Crystal record: BaFe2Sb4O14 (C2/c)

This crystal was derived from BaFe2P4O14 (C2/c) by replacing P by Sb.

Structure relaxed by PBEsol in our DFT code. Also run on that structure: the hybrid HSE06 (our DFT code). Relaxed separately: the machine-learned potential MACE-MPA-0.

Computing times, on virtual CPUs of a shared AMD EPYC server
Method | k-points | One run
PBEsol (our DFT code) | 5×5×4 | 2.5 min on 6 CPUs
r2SCAN (VASP) | 5×5×4 | not given
HLE17 (VASP) | 5×5×4 | not given
HSE06 (our DFT code) | 3×3×2 | 3.7 min on 12 CPUs
MACE-MPA-0 | n/a | under 1 s on 1 CPU
One run is the wall time to compute the 42-atom cell from scratch, at fixed geometry with those k-points, plus any analysis of its bands, orbitals and charges, which differs between methods.

An atom moved by 1.2 Å as the cell relaxed, so its bonds may not be those that it was built with. A machine-learned potential finds that this structure, once disturbed, distorts and gains at least 18 meV per atom. Spin-orbit coupling is left out of the properties listed below, though the crystal holds Sb. Bulk BaFe2Sb4O14 was computed with parallel spins. At its relaxed geometry under PBEsol, the lower of two antiparallel starts ends within 15 meV per magnetic atom, so the true order is left open.

Monoclinic, C2/c (No. 15), with a = 11.364 Å, b = 10.605 Å, c = 10.067 Å, β = 93.8°
O 8f (0.1263, 0.4090, 0.1458), 8f (0.4439, 0.3966, 0.1271), 8f (0.1707, 0.0503, 0.1563), 8f (0.0590, 0.1585, 0.3764), 8f (0.3045, 0.2730, 0.3312), 8f (0.4545, 0.1335, 0.0992), 8f (0.1213, 0.3959, 0.4601)
Sb 8f (0.2132, 0.4272, 0.3079), 8f (0.0507, 0.2191, 0.5522)
Fe 4e (0, 0.0371, 1/4), 4b (0, 1/2, 0)
Ba 4c (1/4, 1/4, 0)

Band gap (eV): PBEsol gives 0.11, HSE06 gives 2.31
Formation energy (eV/atom): PBEsol gives −1.304
Spin moment per atom (μB): PBEsol gives 0.38, HSE06 gives 0.38
Volume per atom (Å³): PBEsol gives 14.41, MACE-MPA-0 gives 15.35

The PBEsol gap is so narrow that the bands may be crossed or inverted. PBEsol+DMFT in the program w2dynamics has no result, as its Monte Carlo chains stayed in different states.

At 0 K, MACE-MPA-0 finds no imaginary vibration at the zone centre.